Relaxed structures: CuIn2AsSe2

In CuIn2AsSe2, every As atom was replaced by Sb or Bi. Each began in the structure of CuIn2AsSe2, and the atoms and the lattice relaxed within its symmetry.

CuIn2AsSe2 (I-4m2), relaxed in r2SCAN (our DFT code):
{"group": "I-4m2", "cell": {"a": 4.211, "c": 17.519}, "sites": [["As", "2c", 0, 0.5, 0.25], ["Cu", "2a", 0, 0, 0], ["In", "4e", 0, 0, 0.3389], ["Se", "4f", 0, 0.5, 0.5704]]}

CuIn2AsSe2 (I-4m2), relaxed in PBEsol (our DFT code):
{"group": "I-4m2", "cell": {"a": 4.189, "c": 17.398}, "sites": [["As", "2c", 0, 0.5, 0.25], ["Cu", "2a", 0, 0, 0], ["In", "4e", 0, 0, 0.3395], ["Se", "4f", 0, 0.5, 0.5687]]}

CuIn2AsSe2 (I-4m2), relaxed in LDA (GPAW):
{"group": "I-4m2", "cell": {"a": 4.14, "c": 17.207}, "sites": [["As", "2c", 0, 0.5, 0.25], ["Cu", "2a", 0, 0, 0], ["In", "4e", 0, 0, 0.3394], ["Se", "4f", 0, 0.5, 0.5688]]}

CuIn2AsSe2 (I-4m2), relaxed in r2SCAN-L (VASP):
{"group": "I-4m2", "cell": {"a": 4.23, "c": 17.57}, "sites": [["As", "2c", 0, 0.5, 0.25], ["Cu", "2a", 0, 0, 0], ["In", "4e", 0, 0, 0.3389], ["Se", "4f", 0, 0.5, 0.5703]]}

CuIn2AsSe2 (I-4m2), relaxed in r2SCAN+SOC (our DFT code):
{"group": "I-4m2", "cell": {"a": 4.21, "c": 17.519}, "sites": [["As", "2c", 0, 0.5, 0.25], ["Cu", "2a", 0, 0, 0], ["In", "4e", 0, 0, 0.3389], ["Se", "4f", 0, 0.5, 0.5704]]}

CuIn2AsSe2 (I-4m2), relaxed in PBEsol0 (our DFT code):
{"group": "I-4m2", "cell": {"a": 4.162, "c": 17.38}, "sites": [["As", "2c", 0, 0.5, 0.25], ["Cu", "2a", 0, 0, 0], ["In", "4e", 0, 0, 0.3386], ["Se", "4f", 0, 0.5, 0.5718]]}

CuIn2AsSe2 (I-4m2), relaxed in HSE06 (VASP):
{"group": "I-4m2", "cell": {"a": 4.207, "c": 17.59}, "sites": [["As", "2c", 0, 0.5, 0.25], ["Cu", "2a", 0, 0, 0], ["In", "4e", 0, 0, 0.3381], ["Se", "4f", 0, 0.5, 0.5728]]}

CuIn2SbSe2 (I-4m2), relaxed in PBEsol (our DFT code):
{"group": "I-4m2", "cell": {"a": 4.323, "c": 17.578}, "sites": [["Cu", "2a", 0, 0, 0], ["In", "4e", 0, 0, 0.3482], ["Sb", "2c", 0, 0.5, 0.25], ["Se", "4f", 0, 0.5, 0.5637]]}

CuIn2SbSe2 (I-4m2), relaxed in LDA (GPAW):
{"group": "I-4m2", "cell": {"a": 4.268, "c": 17.373}, "sites": [["Cu", "2a", 0, 0, 0], ["In", "4e", 0, 0, 0.3479], ["Sb", "2c", 0, 0.5, 0.25], ["Se", "4f", 0, 0.5, 0.5638]]}

CuIn2SbSe2 (I-4m2), relaxed in r2SCAN+SOC (our DFT code):
{"group": "I-4m2", "cell": {"a": 4.351, "c": 17.709}, "sites": [["Cu", "2a", 0, 0, 0], ["In", "4e", 0, 0, 0.3476], ["Sb", "2c", 0, 0.5, 0.25], ["Se", "4f", 0, 0.5, 0.5654]]}

CuIn2SbSe2 (I-4m2), relaxed in PBEsol0 (our DFT code):
{"group": "I-4m2", "cell": {"a": 4.295, "c": 17.568}, "sites": [["Cu", "2a", 0, 0, 0], ["In", "4e", 0, 0, 0.3469], ["Sb", "2c", 0, 0.5, 0.25], ["Se", "4f", 0, 0.5, 0.567]]}

CuIn2SbSe2 (I-4m2), relaxed in HSE06 (VASP):
{"group": "I-4m2", "cell": {"a": 4.347, "c": 17.814}, "sites": [["Cu", "2a", 0, 0, 0], ["In", "4e", 0, 0, 0.3464], ["Sb", "2c", 0, 0.5, 0.25], ["Se", "4f", 0, 0.5, 0.5681]]}

CuIn2BiSe2 (I-4m2), relaxed in PBEsol (our DFT code):
{"group": "I-4m2", "cell": {"a": 4.37, "c": 17.76}, "sites": [["Bi", "2c", 0, 0.5, 0.25], ["Cu", "2a", 0, 0, 0], ["In", "4e", 0, 0, 0.352], ["Se", "4f", 0, 0.5, 0.5615]]}

CuIn2BiSe2 (I-4m2), relaxed in LDA (GPAW):
{"group": "I-4m2", "cell": {"a": 4.314, "c": 17.545}, "sites": [["Bi", "2c", 0, 0.5, 0.25], ["Cu", "2a", 0, 0, 0], ["In", "4e", 0, 0, 0.3516], ["Se", "4f", 0, 0.5, 0.5617]]}

CuIn2BiSe2 (I-4m2), relaxed in r2SCAN+SOC (our DFT code):
{"group": "I-4m2", "cell": {"a": 4.391, "c": 17.994}, "sites": [["Bi", "2c", 0, 0.5, 0.25], ["Cu", "2a", 0, 0, 0], ["In", "4e", 0, 0, 0.3517], ["Se", "4f", 0, 0.5, 0.5632]]}

CuIn2BiSe2 (I-4m2), relaxed in HSE06 (VASP):
{"group": "I-4m2", "cell": {"a": 4.398, "c": 17.991}, "sites": [["Bi", "2c", 0, 0.5, 0.25], ["Cu", "2a", 0, 0, 0], ["In", "4e", 0, 0, 0.3502], ["Se", "4f", 0, 0.5, 0.5658]]}

CuIn2SbSe2 (I-4m2), held on the lattice of CuIn2AsSe2, relaxed in r2SCAN (our DFT code):
{"group": "I-4m2", "cell": {"a": 4.212, "c": 17.52}, "sites": [["Cu", "2a", 0, 0, 0], ["In", "4e", 0, 0, 0.348], ["Sb", "2c", 0, 0.5, 0.25], ["Se", "4f", 0, 0.5, 0.5648]]}

CuIn2SbSe2 (I-4m2), held on the lattice of CuIn2AsSe2, relaxed in PBEsol (our DFT code):
{"group": "I-4m2", "cell": {"a": 4.189, "c": 17.398}, "sites": [["Cu", "2a", 0, 0, 0], ["In", "4e", 0, 0, 0.3484], ["Sb", "2c", 0, 0.5, 0.25], ["Se", "4f", 0, 0.5, 0.5635]]}

CuIn2SbSe2 (I-4m2), held on the lattice of CuIn2AsSe2, relaxed in LDA (GPAW):
{"group": "I-4m2", "cell": {"a": 4.14, "c": 17.205}, "sites": [["Cu", "2a", 0, 0, 0], ["In", "4e", 0, 0, 0.348], ["Sb", "2c", 0, 0.5, 0.25], ["Se", "4f", 0, 0.5, 0.5637]]}

CuIn2SbSe2 (I-4m2), held on the lattice of CuIn2AsSe2, relaxed in r2SCAN-L (VASP):
{"group": "I-4m2", "cell": {"a": 4.229, "c": 17.571}, "sites": [["Cu", "2a", 0, 0, 0], ["In", "4e", 0, 0, 0.3479], ["Sb", "2c", 0, 0.5, 0.25], ["Se", "4f", 0, 0.5, 0.5649]]}

CuIn2SbSe2 (I-4m2), held on the lattice of CuIn2AsSe2, relaxed in r2SCAN+SOC (our DFT code):
{"group": "I-4m2", "cell": {"a": 4.21, "c": 17.52}, "sites": [["Cu", "2a", 0, 0, 0], ["In", "4e", 0, 0, 0.3479], ["Sb", "2c", 0, 0.5, 0.25], ["Se", "4f", 0, 0.5, 0.5649]]}

CuIn2SbSe2 (I-4m2), held on the lattice of CuIn2AsSe2, relaxed in PBEsol0 (our DFT code):
{"group": "I-4m2", "cell": {"a": 4.162, "c": 17.382}, "sites": [["Cu", "2a", 0, 0, 0], ["In", "4e", 0, 0, 0.3474], ["Sb", "2c", 0, 0.5, 0.25], ["Se", "4f", 0, 0.5, 0.5661]]}

CuIn2SbSe2 (I-4m2), held on the lattice of CuIn2AsSe2, relaxed in HSE06 (VASP):
{"group": "I-4m2", "cell": {"a": 4.207, "c": 17.587}, "sites": [["Cu", "2a", 0, 0, 0], ["In", "4e", 0, 0, 0.347], ["Sb", "2c", 0, 0.5, 0.25], ["Se", "4f", 0, 0.5, 0.5668]]}
